Relaxed structures: ScCu2InO4

One point defect at a time was put into ScCu2InO4: Cu-on-Sc antisite; Cu-on-In antisite; O interstitial. The perfect cell has 32 atoms. Its lattice was held, and the atoms relaxed.

A neutral Cu-on-Sc antisite in ScCu2InO4 (R-3m), 32-atom cell, spin-polarized, relaxed in PBEsol (VASP):
{"group": "R-3m", "cell": {"a": 6.512, "c": 34.326}, "sites": [["Cu", "3b", 0, 0, 0.5], ["Cu", "6c", 0, 0, 0.2481], ["Cu", "18h", 0.0091, 0.5045, 0.2479], ["In", "3a", 0, 0, 0], ["In", "9e", 0, 0.5, 0], ["O", "6c", 0, 0, 0.1954], ["O", "6c", 0, 0, 0.3016], ["O", "18h", 0.0001, 0.5001, 0.3014], ["O", "18h", 0.0028, 0.5014, 0.1957], ["Sc", "9d", 0, 0.5, 0.5]]}

A neutral Cu-on-In antisite in ScCu2InO4 (R-3m), 32-atom cell, spin-polarized, relaxed in PBEsol (VASP):
{"group": "R-3m", "cell": {"a": 6.512, "c": 34.326}, "sites": [["Cu", "3a", 0, 0, 0], ["Cu", "6c", 0, 0, 0.2485], ["Cu", "18h", 0.0224, 0.5112, 0.7506], ["In", "9e", 0, 0.5, 0], ["O", "6c", 0, 0, 0.1955], ["O", "6c", 0, 0, 0.3017], ["O", "18h", 0, 0.5, 0.1962], ["O", "18h", 0.0142, 0.5071, 0.6976], ["Sc", "3b", 0, 0, 0.5], ["Sc", "9d", 0, 0.5, 0.5]]}

A neutral O interstitial in ScCu2InO4 (R-3m), 32-atom cell, spin-polarized, relaxed in PBEsol (VASP):
{"group": "R3m", "cell": {"a": 6.512, "c": 34.326}, "sites": [["Cu", "3a", 0, 0, 0.2499], ["Cu", "3a", 0, 0, 0.7525], ["Cu", "9b", 0.0155, 0.5077, 0.7506], ["Cu", "9b", 0.0357, 0.5179, 0.2462], ["In", "3a", 0, 0, 0.9943], ["In", "9b", 0.1672, 0.3343, 0.3336], ["O", "3a", 0, 0, 0.1978], ["O", "3a", 0, 0, 0.3028], ["O", "3a", 0, 0, 0.4235], ["O", "3a", 0, 0, 0.6992], ["O", "3a", 0, 0, 0.8051], ["O", "9b", 0.0104, 0.5052, 0.2997], ["O", "9b", 0.0137, 0.5068, 0.6966], ["O", "9b", 0.0157, 0.5079, 0.1934], ["O", "9b", 0.0282, 0.5141, 0.8038], ["Sc", "3a", 0, 0, 0.4887], ["Sc", "9b", 0.167, 0.3341, 0.8354]]}
